Computed properties of Ni2PtAl5 (Imm2)

Ni2PtAl5 was modelled from Ni2AgAl5 (Imm2; itself made from Al by substitution) by replacing Ag by Pt.

r2SCAN: meta-GGA DFT (our DFT code), gave the structure
SevenNet-l3i5: machine-learned potential, relaxed for itself
BEEF-vdW: plane-wave DFT (VASP), relaxed for itself

Computing times, on virtual CPUs of a shared AMD EPYC server
Method | k-points | One run
r2SCAN (our DFT code) | 9×9×9 | 2 min on 1 CPU
r2SCAN (VASP) | 9×9×9 | not given
BEEF-vdW (VASP) | 9×9×9 | not given
r2SCAN (our DFT code, second run) | 9×9×9 | 70 s on 1 CPU
HSE06 (our DFT code) | 7×7×7 | 2 min on 4 CPUs
SevenNet-l3i5 | n/a | under 1 s on 1 CPU
One run is the wall time to compute the 8-atom cell from scratch, at fixed geometry with those k-points, plus any analysis of its bands, orbitals and charges, which differs between methods.

The properties listed below are for a state with no moment on Ni. BEEF-vdW is a GGA with nonlocal correlation for dispersion forces, fitted with surface chemistry in mind. The density of states is a broadened average over interpolated bands, and can be 20% or more from the value at the Fermi level itself.

The crystal is orthorhombic (Imm2). Its primitive cell in fractional coordinates:
a, b, c = 3.714, 3.686, 8.234 Å; α, β, γ = 102.93°, 76.96°, 90°
Al 0.9959 0.0041 0.0083
Al 0.3803 0.1197 0.2393
Al 0.2545 0.7455 0.491
Al 0.1167 0.3833 0.7666
Al 0.7548 0.2452 0.4904
Ni 0.4953 0.5047 0.0094
Ni 0.8717 0.6283 0.2567
Pt 0.6308 0.8692 0.7383

At 0 K, SevenNet-l3i5 finds it unstable, with imaginary vibration at the zone centre (down to 31i cm⁻¹).

Property | Method and value
Formation energy (eV/atom) | r2SCAN gives −0.523, SevenNet-l3i5 gives −0.519, BEEF-vdW gives −0.496
Volume per atom (Å³) | r2SCAN gives 13.36, SevenNet-l3i5 gives 13.68, BEEF-vdW gives 13.80
Density of states at E_F (states/eV per atom) | r2SCAN gives 0.27, BEEF-vdW gives 0.29

It has no band gap in r2SCAN. It has none in HSE06 either.